Crystal record: CaSn3Te4 (Pm-3m)

CaSn3Te4 was modelled from SnS (Fm-3m) by replacing S by Te, then replacing 25% of the Sn by Ca in an ordered pattern.

Method
Structure relaxed by PBEsol in the program VASP. Relaxed separately: the machine-learned potential PET-MAD-S 1.6.

Computing times, on virtual CPUs of a shared server
Method | k-points | One run
PBEsol (VASP) | 4×4×4 | 56 s on 1 CPU
PET-MAD-S 1.6 | n/a | under 1 s on 1 CPU
One run is the wall time to compute the 8-atom cell from scratch, at fixed geometry with those k-points, plus any analysis of its bands, orbitals and charges, which differs between methods.

Structure
The crystal is cubic (Pm-3m). Its primitive cell in extended XYZ format, in Å:
8
Lattice="0 6.2991 0 0 0 6.2991 6.2991 0 0" pbc="T T T"
Te 0 0 0
Te 3.15 0 3.15
Te 3.15 3.15 0
Te 0 3.15 3.15
Ca 3.15 3.15 3.15
Sn 0 3.15 0
Sn 0 0 3.15
Sn 3.15 0 0

Ca has 6 Te at 3.15 Å; Sn has 6 Te at 3.15 Å.

Properties
Property | Method and value
Formation energy (eV/atom) | PBEsol gives −0.618, PET-MAD-S 1.6 gives −0.692
Volume per atom (Å³) | PBEsol gives 31.24, PET-MAD-S 1.6 gives 32.45
Bulk modulus (GPa) | PBEsol gives 47, PET-MAD-S 1.6 gives 40
Shear modulus (GPa) | PET-MAD-S 1.6 gives 22
Debye temperature from elasticity (K) | PET-MAD-S 1.6 gives 203

It has no band gap in PBEsol.

Stability
At 0 K, PBEsol finds no imaginary vibration at the zone centre, though PET-MAD-S 1.6 finds a vibration that is very soft or unstable.